SrZrSb2 (R-3m)

This crystal was derived from SrZrBi2 (R-3m; itself made from YP by substitution) by replacing Bi by Sb.

Method
PBEsol: plane-wave DFT (GPAW), gave the structure
PET-MAD-S 1.6: machine-learned potential, relaxed for itself

Computing times, on virtual CPUs of a shared server
Method | k-points | One run
PBEsol (GPAW) | 10×10×10 | 6.1 min on 6 CPUs
PET-MAD-S 1.6 | n/a | under 1 s on 1 CPU
One run is the wall time to compute the 4-atom cell from scratch, at fixed geometry with those k-points, plus any analysis of its bands, orbitals and charges, which differs between methods.

The density of states is a broadened average over interpolated bands, and can be 20% or more from the value at the Fermi level itself. The Fermi velocity is from interpolated bands, which at times puts it 10 to 20% too low.

Structure
data_SrZrSb2
_symmetry_space_group_name_H-M 'R-3m'
_symmetry_Int_Tables_number 166
_cell_length_a 4.212
_cell_length_b 4.212
_cell_length_c 22.634
_cell_angle_alpha 90
_cell_angle_beta 90
_cell_angle_gamma 120
loop_
_atom_site_label
_atom_site_fract_x
_atom_site_fract_y
_atom_site_fract_z
Sr1 0 0 0
Zr1 0 0 0.5
Sb1 0 0 0.2384

Properties
Formation energy (eV/atom): PBEsol gives −0.838, PET-MAD-S 1.6 gives −1.003
Volume per atom (Å³): PBEsol gives 28.99, PET-MAD-S 1.6 gives 30.28
Bulk modulus (GPa): PET-MAD-S 1.6 gives 53
Density of states at E_F (states/eV per atom): PBEsol gives 0.25
Highest phonon at Γ (cm⁻¹): PET-MAD-S 1.6 gives 184
Mean Fermi velocity (10⁵ m/s): PBEsol gives 6.0

It has no band gap in PBEsol, and the states at the Fermi level are mainly Zr d and Sb p.

Stability
At 0 K, local-orbital PBE in the program CP2K finds no imaginary vibration at the zone centre.